Trigonal HfSnSi4CGe5 from first principles

HfSnSi4CGe5 was derived from Sn2Si4CGe5 (R3; itself made from SiGe by substitution) by replacing 50% of the Sn by Pb in an ordered pattern, then replacing Pb by Hf.

PBEsol: plane-wave DFT (GPAW), gave the structure
MACE-MPA-0: machine-learned potential, relaxed for itself

Computing times, on virtual CPUs of a shared Intel Xeon server
Method | k-points | One run
PBEsol (GPAW) | 6×6×6 | 2.4 min on 6 CPUs
mTASK (VASP) | 6×6×6 | not given
r2SCAN (GPAW) | 6×6×6 | 7.4 min on 8 CPUs
MACE-MPA-0 | n/a | under 1 s on 1 CPU
One run is the wall time to compute the 12-atom cell from scratch, at fixed geometry with those k-points, plus any analysis of its bands, orbitals and charges, which differs between methods.

The cell's proportions changed by 32% as it relaxed. A machine-learned potential finds that this structure, once disturbed, distorts and gains at least 106 meV per atom. The formation energy's elemental references include diamond-cubic C. Optical values are for the mean permittivity over polarisations, from direct transitions, broadened by 0.1 eV or more, and lack excitons, local fields and phonons. They have a k-mesh of their own (8×8×8), which can leave them a few per cent off. Free electrons have Gaussian fillings of 0.2 eV here, and an assumed damping of 0.1 eV. In tests on known metals, the reflectance of orange or red light was typically 5 points off, but up to 30 in coloured ones such as copper and gold. In tests on known crystals, the index and extinction at 193 nm were typically 0.1 off, and at times 0.6.

data_HfSnSi4CGe5
_symmetry_space_group_name_H-M 'R3'
_symmetry_Int_Tables_number 146
_cell_length_a 5.937
_cell_length_b 5.937
_cell_length_c 22.978
_cell_angle_alpha 90
_cell_angle_beta 90
_cell_angle_gamma 120
loop_
_atom_site_label
_atom_site_fract_x
_atom_site_fract_y
_atom_site_fract_z
C1 0 0 0.8073
Si1 0.3488 0.0442 0.1263
Si2 0 0 0.2995
Ge1 0 0 0.4949
Ge2 0.2885 0.0536 0.0209
Ge3 0 0 0.1886
Hf1 0 0 0.6115
Sn1 0 0 0.9067

At 0 K, MACE-MPA-0 finds it unstable against strain. In PBEsol it is unstable against its elements.

Formation energy (eV/atom): PBEsol gives 0.294, MACE-MPA-0 gives 0.256
Volume per atom (Å³): PBEsol gives 19.48, MACE-MPA-0 gives 19.34
Reflectance at 589 nm (%): PBEsol gives 57.8
Refractive index at 589 nm: PBEsol gives 3.66
Extinction coefficient at 193 nm: PBEsol gives 2.45

It has no band gap in PBEsol.